Relaxed structures: RbSO2H

In RbSO2H, one Rb atom in 8 (5-fold site) was replaced by Sr, Ba or Ra. All runs used one cell of 40 atoms, in which the atoms and the lattice relaxed.

Ba substituting for Rb (5-fold site) in RbSO2H (C2/m), 1 in 8, spin-polarized, relaxed in PBEsol (doubtful: the result may have an error that comes from the set-up or the analysis):
40
Lattice="0 -5.79 0 -5.0226 2.895 0.5977 -2.4696 0 -21.9933" pbc="T T T"
H -3.37 0 -21.108
S -4.771 -2.895 -20.413
O -2.756 0 -20.345
H -6.851 -2.895 -20.126
Rb -6.421 0 -19.785
S -4.539 -2.895 -18.383
O -3.085 -2.895 -18.093
O -5.188 -1.675 -17.839
O -5.188 1.675 -17.839
Rb -2.74 0 -17.479
Rb -5.875 0 -15.441
O -3.363 -4.14 -14.856
O -3.363 -1.65 -14.856
O -5.487 -2.895 -14.582
S -3.997 -2.895 -14.236
Ba -2.07 0 -13.029
H -2.082 -2.895 -12.19
O -6.228 0 -12.136
S -3.971 -2.895 -11.597
H -5.496 0 -11.483
H -2.293 -2.895 -9.76
S -3.626 0 -9.132
O -1.624 -2.895 -9.038
H -5.741 0 -8.861
Rb -5.26 -2.895 -8.443
S -3.385 0 -7.098
O -1.931 0 -6.804
O -4.032 -1.219 -6.548
O -4.032 1.219 -6.548
Rb -1.579 -2.895 -6.179
Rb -4.723 -2.895 -4.134
O -2.252 -4.569 -3.604
O -2.252 -1.221 -3.604
O -4.354 0 -3.349
S -2.902 0 -3.076
Rb -1.017 -2.895 -1.748
H -0.588 0 -1.42
O -4.698 -2.895 -1.234
S -2.655 0 -1.022
H -4.06 -2.895 -0.496

Ba substituting for Rb (5-fold site) in RbSO2H (C2/m), 1 in 8, spin-polarized, relaxed in r2SCAN (doubtful: the result may have an error that comes from the set-up or the analysis):
40
Lattice="0 -5.8292 0 -5.0438 2.9146 0.5445 -2.7371 0 -22.1965" pbc="T T T"
H -3.587 0 -21.232
S -4.971 -2.915 -20.602
O -2.975 0 -20.486
H -7.111 -2.915 -20.325
Rb -6.631 0 -20.008
S -4.754 -2.915 -18.572
O -3.312 -2.915 -18.267
O -5.407 -1.702 -18.04
O -5.407 1.702 -18.04
Rb -2.957 0 -17.592
Rb -6.144 0 -15.673
O -3.64 -4.153 -15.046
O -3.64 -1.676 -15.046
O -5.757 -2.915 -14.802
S -4.28 -2.915 -14.443
Ba -2.357 0 -13.161
H -2.288 -2.915 -12.385
O -6.479 0 -12.385
S -4.221 -2.915 -11.764
H -5.751 0 -11.746
H -2.303 -2.915 -9.768
S -3.634 0 -9.195
O -1.647 -2.915 -9.058
H -5.803 0 -8.934
Rb -5.277 -2.915 -8.545
S -3.405 0 -7.163
O -1.963 0 -6.854
O -4.055 -1.213 -6.625
O -4.055 1.213 -6.625
Rb -1.603 -2.915 -6.162
Rb -4.793 -2.915 -4.259
O -2.324 -4.615 -3.666
O -2.324 -1.215 -3.666
O -4.416 0 -3.44
S -2.976 0 -3.148
Rb -1.096 -2.915 -1.779
H -0.621 0 -1.472
O -4.773 -2.915 -1.346
S -2.747 0 -1.095
H -4.133 -2.915 -0.627

Ra substituting for Rb (5-fold site) in RbSO2H (C2/m), 1 in 8, spin-polarized, relaxed in PBEsol (doubtful: the result may have an error that comes from the set-up or the analysis):
40
Lattice="0 -5.8264 0 -5.0242 2.9132 0.5674 -2.5876 0 -21.9172" pbc="T T T"
H -3.515 0 -21.031
S -4.921 -2.913 -20.355
O -2.913 0 -20.26
H -7.005 -2.913 -20.06
Rb -6.569 0 -19.721
S -4.705 -2.913 -18.321
O -3.252 -2.913 -18.022
O -5.358 -1.692 -17.784
O -5.358 1.692 -17.784
Rb -2.914 0 -17.391
Rb -6.078 0 -15.374
O -3.581 -4.156 -14.796
O -3.581 -1.671 -14.796
O -5.716 -2.913 -14.563
S -4.234 -2.913 -14.197
Ra -2.308 0 -12.844
H -2.12 -2.913 -12.211
O -6.251 0 -12.166
S -3.972 -2.913 -11.554
H -5.55 0 -11.482
H -2.242 -2.913 -9.757
S -3.568 0 -9.146
O -1.576 -2.913 -9.033
H -5.692 0 -8.881
Rb -5.188 -2.913 -8.455
S -3.327 0 -7.11
O -1.875 0 -6.813
O -3.976 -1.22 -6.566
O -3.976 1.22 -6.566
Rb -1.531 -2.913 -6.171
Rb -4.691 -2.913 -4.139
O -2.233 -4.605 -3.617
O -2.233 -1.221 -3.617
O -4.336 0 -3.377
S -2.886 0 -3.092
Rb -1.016 -2.913 -1.75
H -0.583 0 -1.411
O -4.69 -2.913 -1.245
S -2.657 0 -1.038
H -4.061 -2.913 -0.499

Ra substituting for Rb (5-fold site) in RbSO2H (C2/m), 1 in 8, spin-polarized, relaxed in r2SCAN (second run) (doubtful: the result may have an error that comes from the set-up or the analysis):
40
Lattice="0 -5.8649 0 -5.0498 2.9325 0.5193 -2.8373 0 -22.1428" pbc="T T T"
H -3.707 0 -21.182
S -5.104 -2.932 -20.572
O -3.101 0 -20.431
H -7.24 -2.932 -20.286
Rb -6.761 0 -19.97
S -4.898 -2.932 -18.536
O -3.456 -2.932 -18.223
O -5.554 -1.718 -18.01
O -5.554 1.718 -18.01
Rb -3.106 0 -17.541
Rb -6.309 0 -15.641
O -3.814 -4.168 -15.013
O -3.814 -1.697 -15.013
O -5.94 -2.932 -14.803
S -4.471 -2.932 -14.428
Ra -2.55 0 -13.005
H -2.33 -2.932 -12.397
O -6.505 0 -12.393
S -4.232 -2.932 -11.734
H -5.814 0 -11.716
H -2.258 -2.932 -9.767
S -3.588 0 -9.205
O -1.603 -2.932 -9.055
H -5.762 0 -8.95
Rb -5.226 -2.932 -8.548
S -3.363 0 -7.168
O -1.923 0 -6.853
O -4.016 -1.212 -6.637
O -4.016 1.212 -6.637
Rb -1.569 -2.932 -6.162
Rb -4.77 -2.932 -4.261
O -2.311 -4.651 -3.677
O -2.311 -1.214 -3.677
O -4.405 0 -3.463
S -2.966 0 -3.162
Rb -1.1 -2.932 -1.783
H -0.622 0 -1.472
O -4.772 -2.932 -1.354
S -2.751 0 -1.111
H -4.146 -2.932 -0.622
